Ti2TaVSi8 (C222)

This crystal was derived from TiVSi4 (F222; itself made from TiSi2 by substitution) by replacing 50% of the V by Ta in an ordered pattern.

We optimised the atoms and lattice with plane-wave PBEsol in Quantum ESPRESSO, keeping the symmetry. For comparison we relaxed it with the machine-learned potential SevenNet-l3i5.

Computing times, on virtual CPUs of a shared server
Method | k-points | One run
PBEsol (Quantum ESPRESSO) | 7×6×6 | 2.8 min on 8 CPUs
r2SCAN (GPAW) | 7×6×6 | not given
SevenNet-l3i5 | n/a | under 1 s on 1 CPU
One run is the wall time to compute the 12-atom cell from scratch, at fixed geometry with those k-points, plus any analysis of its bands, orbitals and charges, which differs between methods.

The density of states is a broadened average over interpolated bands, and can be 20% or more from the value at the Fermi level itself.

The crystal is orthorhombic (C222). Its primitive cell in extended XYZ format, in Å:
12
Lattice="4.7154 0 0 0 4.0683 -4.239 0 4.0683 4.239" pbc="T T T"
Si 2.323 2.775 -0.04
Si 0.035 6.843 0.04
Si 2.323 5.361 0.04
Si 0.035 1.293 -0.04
Si 1.179 4.746 -2.12
Si 3.537 4.808 2.12
Si 1.179 3.391 2.12
Si 3.537 3.329 -2.12
Ti 2.377 0 0
Ti 4.696 4.068 0
Ta 3.537 2.034 2.12
V 1.179 2.034 -2.12

Method | Formation energy (eV/atom) | Volume per atom (Å³) | Bulk modulus (GPa) | Density of states within 0.4 eV of E_F (states/eV per atom)
PBEsol | −0.621 | 13.55 | n/a | 0.31
SevenNet-l3i5 | −0.530 | 13.89 | 157 | n/a

It has no band gap in PBEsol.

At 0 K, SevenNet-l3i5 finds no imaginary vibration in a supercell of 24 atoms.